Computed properties of Al2Ge2Se2S3 (P3m1)

This crystal was built from Sc2Ge2Te5 (P-3m1; itself made from Ge2Sb2Te5 by substitution) by replacing Te by Se, then replacing 60% of the Se by S in an ordered pattern, then replacing Sc by Al.

How was it computed?
The geometry is from rev-vdW-DF2 (VASP, 500 eV cutoff) under symmetry constraints.

Computing times, on virtual CPUs of a shared server
Method | k-points | One run
rev-vdW-DF2 (VASP) | 9×9×2 | 2.4 min on 2 CPUs
r2SCAN+rVV10 (VASP) | 9×9×2 | 9.3 min on 1 CPU
One run is the wall time to compute the 9-atom cell from scratch, at fixed geometry with those k-points, plus any analysis of its bands, orbitals and charges, which differs between methods.

The density of states is a broadened average over interpolated bands, and can be 20% or more from the value at the Fermi level itself. The formation energy's elemental references include the S8 molecule.

Where are the atoms?
Trigonal, P3m1 (No. 156), with a = 3.697 Å, c = 15.370 Å
Al 1a (0, 0, 0.6711), 1a (0, 0, 0.3180)
Ge 1b (1/3, 2/3, 0.8992), 1c (2/3, 1/3, 0.1077)
S 1a (0, 0, 0.0038), 1b (1/3, 2/3, 0.2146), 1b (1/3, 2/3, 0.6029)
Se 1c (2/3, 1/3, 0.7842), 1c (2/3, 1/3, 0.3985)

What does the calculation predict?
Property | rev-vdW-DF2
Formation energy (eV/atom) | −0.667
Volume per atom (Å³) | 20.21
Density of states at E_F (states/eV per atom) | 0.01

It has no band gap in rev-vdW-DF2.